Crystal record: Mo2S3Te (C2/m)

The starting structure is that of MoS2 (P6_3/mmc), with 1/4 of the S replaced by Te in one ordered arrangement.

Method
The geometry is from HSE06+D3 (VASP, 450 eV cutoff) under symmetry constraints. Values from r2SCAN+D3(BJ) (our DFT code) and the machine-learned potential SevenNet-l3i5+D3(BJ) follow a separate relaxation.

Computing times, on virtual CPUs of a shared AMD EPYC server
Method | k-points | One run
HSE06+D3 (VASP) | 5×3×5 | not given
r2SCAN+D3(BJ) (our DFT code) | 8×5×8 | 2.8 min on 1 CPU
r2SCAN+D3(BJ)-ATM (our DFT code) | 8×5×8 | 90 s on 1 CPU
HLE17 (VASP) | 8×5×8 | not given
HSE12s (our DFT code) | 5×3×5 | 86 s on 2 CPUs
SevenNet-l3i5+D3(BJ) | n/a | under 1 s on 1 CPU
One run is the wall time to compute the 12-atom cell from scratch, at fixed geometry with those k-points, plus any analysis of its bands, orbitals and charges, which differs between methods. Semilocal runs correct the energies, forces and stresses of HSE06+D3 (VASP) and HSE12s (our DFT code) for a coarse k-mesh, and a single run's time leaves them out.

Spin-orbit coupling is left out of the properties listed below, though the crystal holds Te. The formation energy's elemental references include the S8 molecule. HSE06+D3 (VASP): In tests on layered crystals, this functional mostly had a layer's own lattice within 1%, but put the layers 2 to 3% too far apart. The HSE06+D3 k-mesh is coarse, which can put its gap about 0.05 eV off.

Properties
Property | HSE06+D3 | r2SCAN+D3(BJ) | SevenNet-l3i5+D3(BJ)
Band gap (eV) | 1.15 | 0.65 | n/a
Formation energy (eV/atom) | n/a | −0.847 | −0.790
Volume per atom (Å³) | 19.58 | 19.95 | 19.14
Harmonic-mean hole mass (m_e) | n/a | 0.98 | n/a

In HSE06+D3 the gap is indirect; the valence edge is mainly Mo d and S p. HLE17 in the program VASP disagrees on the harmonic-mean hole mass, giving 1.29 m_e.

Stability
At 0 K, rVV10 in our DFT code finds no imaginary vibration at the zone centre, though SevenNet-l3i5+D3(BJ) finds it unstable against strain.

Structure
The crystal is monoclinic (C2/m). Its primitive cell in fractional coordinates:
a, b, c = 3.22, 5.544, 13.658 Å; α, β, γ = 76.15°, 96.77°, 90°
S 0.6744 0.961 0.3488
S 0.9395 0.4053 0.879
S 0.5581 0.0989 0.1162
S 0.3256 0.039 0.6512
S 0.4419 0.9011 0.8838
S 0.0605 0.5947 0.121
Mo 0.6168 0.701 0.2335
Mo 0.8833 0.8104 0.7667
Mo 0.1167 0.1896 0.2333
Mo 0.3832 0.299 0.7665
Te 0.8103 0.5591 0.6206
Te 0.1897 0.4409 0.3794